Relaxed structures: MgCdZn2O4

A uniaxial stress strained MgCdZn2O4 along [0001]. Positive strain is tensile. Indices refer to the conventional cell of the ordered crystal (R3m). The atoms and the rest of the lattice relaxed, so that the only stress is the imposed one.

MgCdZn2O4 (R3m), -2% uniaxial strain along [0001], relaxed in r2SCAN (VASP):
{"group": "R3m", "cell": {"a": 3.312, "c": 32.277}, "sites": [["Cd", "3a", 0, 0, 0.2518], ["Mg", "3a", 0, 0, 0.0039], ["O", "3a", 0, 0, 0.0643], ["O", "3a", 0, 0, 0.3199], ["O", "3a", 0, 0, 0.555], ["O", "3a", 0, 0, 0.8103], ["Zn", "3a", 0, 0, 0.495], ["Zn", "3a", 0, 0, 0.7498]]}

MgCdZn2O4 (R3m), -2% uniaxial strain along [0001], relaxed in PBEsol (Quantum ESPRESSO):
{"group": "R3m", "cell": {"a": 3.309, "c": 32.153}, "sites": [["Cd", "3a", 0, 0, 0.7482], ["Mg", "3a", 0, 0, 0.9964], ["O", "3a", 0, 0, 0.1895], ["O", "3a", 0, 0, 0.4448], ["O", "3a", 0, 0, 0.6803], ["O", "3a", 0, 0, 0.9355], ["Zn", "3a", 0, 0, 0.2502], ["Zn", "3a", 0, 0, 0.505]]}

MgCdZn2O4 (R3m), -1% uniaxial strain along [0001], relaxed in r2SCAN (VASP):
{"group": "R3m", "cell": {"a": 3.301, "c": 32.606}, "sites": [["Cd", "3a", 0, 0, 0.2521], ["Mg", "3a", 0, 0, 0.004], ["O", "3a", 0, 0, 0.064], ["O", "3a", 0, 0, 0.3196], ["O", "3a", 0, 0, 0.5549], ["O", "3a", 0, 0, 0.8101], ["Zn", "3a", 0, 0, 0.4953], ["Zn", "3a", 0, 0, 0.75]]}

MgCdZn2O4 (R3m), -1% uniaxial strain along [0001], relaxed in PBEsol (Quantum ESPRESSO):
{"group": "R3m", "cell": {"a": 3.298, "c": 32.481}, "sites": [["Cd", "3a", 0, 0, 0.748], ["Mg", "3a", 0, 0, 0.9963], ["O", "3a", 0, 0, 0.1897], ["O", "3a", 0, 0, 0.445], ["O", "3a", 0, 0, 0.6806], ["O", "3a", 0, 0, 0.9358], ["Zn", "3a", 0, 0, 0.25], ["Zn", "3a", 0, 0, 0.5047]]}

MgCdZn2O4 (R3m), +1% uniaxial strain along [0001], relaxed in r2SCAN (VASP):
{"group": "R3m", "cell": {"a": 3.281, "c": 33.265}, "sites": [["Cd", "3a", 0, 0, 0.7475], ["Mg", "3a", 0, 0, 0.9957], ["O", "3a", 0, 0, 0.1904], ["O", "3a", 0, 0, 0.4454], ["O", "3a", 0, 0, 0.6809], ["O", "3a", 0, 0, 0.9366], ["Zn", "3a", 0, 0, 0.2496], ["Zn", "3a", 0, 0, 0.504]]}

MgCdZn2O4 (R3m), +1% uniaxial strain along [0001], relaxed in PBEsol (Quantum ESPRESSO):
{"group": "R3m", "cell": {"a": 3.276, "c": 33.137}, "sites": [["Cd", "3a", 0, 0, 0.2525], ["Mg", "3a", 0, 0, 0.004], ["O", "3a", 0, 0, 0.0637], ["O", "3a", 0, 0, 0.3188], ["O", "3a", 0, 0, 0.5547], ["O", "3a", 0, 0, 0.8098], ["Zn", "3a", 0, 0, 0.496], ["Zn", "3a", 0, 0, 0.7505]]}

MgCdZn2O4 (R3m), +2% uniaxial strain along [0001], relaxed in r2SCAN (VASP):
{"group": "R3m", "cell": {"a": 3.271, "c": 33.594}, "sites": [["Cd", "3a", 0, 0, 0.7473], ["Mg", "3a", 0, 0, 0.9956], ["O", "3a", 0, 0, 0.1906], ["O", "3a", 0, 0, 0.4455], ["O", "3a", 0, 0, 0.6812], ["O", "3a", 0, 0, 0.9368], ["Zn", "3a", 0, 0, 0.2493], ["Zn", "3a", 0, 0, 0.5037]]}

MgCdZn2O4 (R3m), +2% uniaxial strain along [0001], relaxed in PBEsol (Quantum ESPRESSO):
{"group": "R3m", "cell": {"a": 3.266, "c": 33.465}, "sites": [["Cd", "3a", 0, 0, 0.7473], ["Mg", "3a", 0, 0, 0.9959], ["O", "3a", 0, 0, 0.1904], ["O", "3a", 0, 0, 0.4454], ["O", "3a", 0, 0, 0.6815], ["O", "3a", 0, 0, 0.9365], ["Zn", "3a", 0, 0, 0.2493], ["Zn", "3a", 0, 0, 0.5037]]}

MgCdZn2O4 (R3m), +2% uniaxial strain along [0001], other dimensions held, relaxed in r2SCAN (VASP):
{"group": "R3m", "cell": {"a": 3.291, "c": 33.594}, "sites": [["Cd", "3a", 0, 0, 0.2525], ["Mg", "3a", 0, 0, 0.0043], ["O", "3a", 0, 0, 0.0633], ["O", "3a", 0, 0, 0.3189], ["O", "3a", 0, 0, 0.5546], ["O", "3a", 0, 0, 0.8096], ["Zn", "3a", 0, 0, 0.4962], ["Zn", "3a", 0, 0, 0.7506]]}

MgCdZn2O4 (R3m), +2% uniaxial strain along [0001], other dimensions held, relaxed in PBEsol (Quantum ESPRESSO):
{"group": "R3m", "cell": {"a": 3.286, "c": 33.465}, "sites": [["Cd", "3a", 0, 0, 0.7476], ["Mg", "3a", 0, 0, 0.9959], ["O", "3a", 0, 0, 0.1902], ["O", "3a", 0, 0, 0.4453], ["O", "3a", 0, 0, 0.6814], ["O", "3a", 0, 0, 0.9364], ["Zn", "3a", 0, 0, 0.2493], ["Zn", "3a", 0, 0, 0.5038]]}
